Computed properties of Ti2SiC (P4/mmm)

Ti2SiC was built from TiC (Fm-3m) by replacing 50% of the C by Si in an ordered pattern.

We optimised the atoms and lattice with plane-wave r2SCAN in our DFT code, keeping the symmetry. For comparison we relaxed it with the hybrid HSE06 (our DFT code) and PBEsol (our DFT code).

Computing times, on virtual CPUs of a shared AMD EPYC server
Method | k-points | One run
r2SCAN (our DFT code) | 12×12×8 | 22 s on 1 CPU
r2SCAN (VASP) | 12×12×8 | not given
PBEsol (our DFT code) | 12×12×8 | 20 s on 1 CPU
TPSS (Quantum ESPRESSO) | 12×12×8 | not given
MS1 (VASP) | 12×12×8 | not given
HSE06 (our DFT code) | 10×10×7 | 32 s on 2 CPUs
One run is the wall time to compute the 4-atom cell from scratch, at fixed geometry with those k-points, plus any analysis of its bands, orbitals and charges, which differs between methods.

The formation energy's elemental references include diamond-cubic C. HSE06 tends to make a metal's bands too wide and its moments too large, so a GGA is often nearer to measurement. The density of states is a broadened average over interpolated bands, and can be 20% or more from the value at the Fermi level itself. The k-mesh alone can make changes of about 3% in the density of states, so its trend here is hardly resolved.

The crystal is tetragonal (P4/mmm). Its primitive cell in JSON:
{"lattice_angstrom": [[3.3396, 0.0, 0.0], [0.0, 0.0, -3.3396], [0.0, 4.7654, 0.0]], "species": ["Si", "C", "Ti", "Ti"], "fractional": [[0.0, 0.0, 0.5], [0.5, 0.5, 0.0], [0.0, 0.0, 0.0], [0.5, 0.5, 0.5]]}

Formation energy (eV/atom): r2SCAN gives −0.309, HSE06 gives −0.304, PBEsol gives −0.269
Volume per atom (Å³): r2SCAN gives 13.29, HSE06 gives 13.07, PBEsol gives 12.94
Bulk modulus (GPa): HSE06 gives 170, PBEsol gives 166
Density of states at E_F (states/eV per atom): r2SCAN gives 0.16, HSE06 gives 0.10, PBEsol gives 0.21
Shear modulus (GPa): HSE06 gives 99, PBEsol gives 82
Debye temperature from elasticity (K): HSE06 gives 673, PBEsol gives 614

It has no band gap in r2SCAN. It has none in HSE06 either.

At 0 K, r2SCAN finds it unstable, with imaginary vibration at the zone centre (down to 73i cm⁻¹), though PBEsol finds no imaginary vibration at the zone centre.